Trigonal Sc3Co4Cu from first principles

Sc3Co4Cu was derived from Sc3Rh4Zn (R-3m) by replacing Rh by Co, then replacing Zn by Cu.

We optimised the atoms and lattice with plane-wave r2SCAN in VASP, keeping the symmetry. For comparison we relaxed it with PBEsol (VASP) and the machine-learned potential SevenNet-0.

Computing times, on virtual CPUs of a shared AMD EPYC server
Method | k-points | One run
r2SCAN (VASP) | 10×10×10 | not given
r2SCAN (GPAW) | 10×10×10 | 36 min on 8 CPUs
PBEsol (VASP) | 10×10×10 | not given
MS1 (VASP) | 10×10×10 | not given
SevenNet-0 | n/a | under 1 s on 1 CPU
One run is the wall time to compute the 8-atom cell from scratch, at fixed geometry with those k-points, plus any analysis of its bands, orbitals and charges, which differs between methods.

The properties listed below are for a state with no moment on Co. The density of states is a broadened average over interpolated bands, and can be 20% or more from the value at the Fermi level itself.

Property | r2SCAN | PBEsol | SevenNet-0
Formation energy (eV/atom) | −0.058 | −0.182 | −0.256
Volume per atom (Å³) | 13.76 | 13.40 | 14.17
Bulk modulus (GPa) | n/a | n/a | 169
Density of states at E_F (states/eV per atom) | 0.69 | 0.79 | n/a

It has no band gap in r2SCAN, and the states at the Fermi level are mainly Co d.

At 0 K, SevenNet-0 finds no imaginary vibration in a supercell of 32 atoms.

The crystal is trigonal (R-3m). Its primitive cell in extended XYZ format, in Å:
8
Lattice="-4.2726 0 0 2.1363 -3.7002 0 2.1363 1.2334 6.9629" pbc="T T T"
Sc 0 0 0
Sc 0 0 5.058
Sc 0 -2.467 1.905
Cu 2.136 -1.233 3.481
Co 0 0 2.579
Co 0 -2.467 4.384
Co -2.136 -1.233 0.917
Co 2.136 -1.233 6.046